ZrMn6Al3As3 (P-6m2)

The starting structure is that of ZrFe6Ge6 (P6/mmm), with Ge replaced by equal parts of Al and As and Fe replaced by Mn in one ordered arrangement.

How was it computed?
Structure relaxed by PBEsol in the program VASP. Also run on that structure: SCAN (VASP). Relaxed separately: the machine-learned potential PET-OMat-S.

Computing times, on virtual CPUs of a shared server
Method | k-points | One run
PBEsol (VASP) | 7×7×4 | 2.7 min on 6 CPUs
SCAN (VASP) | 7×7×4 | 4.9 min on 4 CPUs
PET-OMat-S | n/a | under 1 s on 1 CPU
One run is the wall time to compute the 13-atom cell from scratch, at fixed geometry with those k-points, plus any analysis of its bands, orbitals and charges, which differs between methods.

The density of states is a broadened average over interpolated bands, and can be 20% or more from the value at the Fermi level itself. The formation energy's elemental references include antiferromagnetic fcc Mn. The spins were started parallel, and another order may lie lower.

Where are the atoms?
The crystal is hexagonal (P-6m2). Its primitive cell in POSCAR format:
ZrMn6Al3As3
1.0
-4.9979 0 0
2.4989 -4.3283 0
0 0 8.2662
Al Mn As Zr
3 6 3 1
Direct
0.6667 0.3333 0
0.3333 0.6667 0.5
0.6667 0.3333 0.5
0.9993 0.4997 0.2456
0.5003 0.0007 0.2456
0.5003 0.4997 0.2456
0.5003 0.0007 0.7544
0.5003 0.4997 0.7544
0.9993 0.4997 0.7544
0.3333 0.6667 0
0 0 0.3285
0 0 0.6715
0 0 0

What does the calculation predict?
Property | PBEsol | PET-OMat-S | SCAN
Formation energy (eV/atom) | −0.361 | −0.347 | n/a
Spin moment per atom (μB) | 0.89 | n/a | 1.02
Volume per atom (Å³) | 13.75 | 14.23 | n/a
Bulk modulus (GPa) | n/a | 137 | n/a
Density of states within 0.4 eV of E_F (states/eV per atom) | 0.66 | n/a | 0.38

It has no band gap in PBEsol, and the states at the Fermi level are mainly Mn d.

What is known of its stability?
At 0 K, PET-OMat-S finds no imaginary vibration in a supercell of 52 atoms.